Orthorhombic PrCoGa from first principles

The starting structure is Materials Project mp-1103498.

VASP relaxed the atoms and the lattice in PBE, with PBE PAW potentials (Co, Ga_d, Pr_3), a 520 eV cutoff, Gaussian smearing of 0.1 eV and 4×6×4 k-points along the computed cell's own vectors. The spins are collinear and spin–orbit coupling is left out, so no moment has an orbital part. An atom's moment is the part within a sphere round it, so the atoms' moments needn't add up to the cell's.

Computing times, on virtual CPUs of a shared server
Method | k-points | Work | Runs | Total CPU time
PBE (VASP) | 4×6×4 | 1 cell of 12 atoms, relaxed | 6 | 8.1 h
A total includes any relaxation, mostly from another method's geometry, and further runs for band edges, spin states, other properties or references, whose cells and meshes can differ.

The 4f electrons of Pr are frozen in the core, as in Pr³⁺, so no computed moment includes theirs. By Hund's rules the free ion has 3.2 μB, from spin and orbit together, and a crystal's field can lower that. The PBE formation energy is against the pure elements, each relaxed by the same method, and has no fitted corrections. In a test on known compounds, such values lay typically 0.05 eV per atom from measured enthalpies, and over 0.18 in one case of ten. It doesn't show whether the crystal is stable against other compounds.

The crystal is orthorhombic (Pnma). Its 12-atom cell in fractional coordinates:
a, b, c = 7.414, 4.591, 6.8 Å; α, β, γ = 90°, 90°, 90°
Co 0.8569 0.25 0.5639
Co 0.3569 0.25 0.9361
Co 0.1431 0.75 0.4361
Co 0.6431 0.75 0.0639
Ga 0.1866 0.25 0.6167
Ga 0.6866 0.25 0.8833
Ga 0.8134 0.75 0.3833
Ga 0.3134 0.75 0.1167
Pr 0.0374 0.25 0.1874
Pr 0.5374 0.25 0.3126
Pr 0.9626 0.75 0.8126
Pr 0.4626 0.75 0.6874

Spin moments in μB, without the 4f electrons of Pr, in the same order of atoms:
PBE: 0.00 0.00 0.00 0.00 0.00 0.00 0.00 0.00 0.00 0.00 0.00 0.00

Property | Method and value
Net spin moment of the 12-atom cell, without the 4f electrons of Pr | PBE gives 0.00 μB
Formation energy | PBE gives −0.390 eV/atom
Volume | PBE gives 19.29 Å³ per atom

In PBE the state given has no atom with a moment of 0.1 μB or more, and no gap or one of under 0.1 eV. Its spins started with sizes of 2.5 μB on Co. The crystal was first relaxed from a start with parallel spins, and two other patterns of signs were then tried at that geometry. Both ended with much the same moments as the first. An order that wasn't tried may lie lower. The relaxation kept the symmetry of the atoms and their starting spins. Any distortions of under 0.02 Å were then averaged out.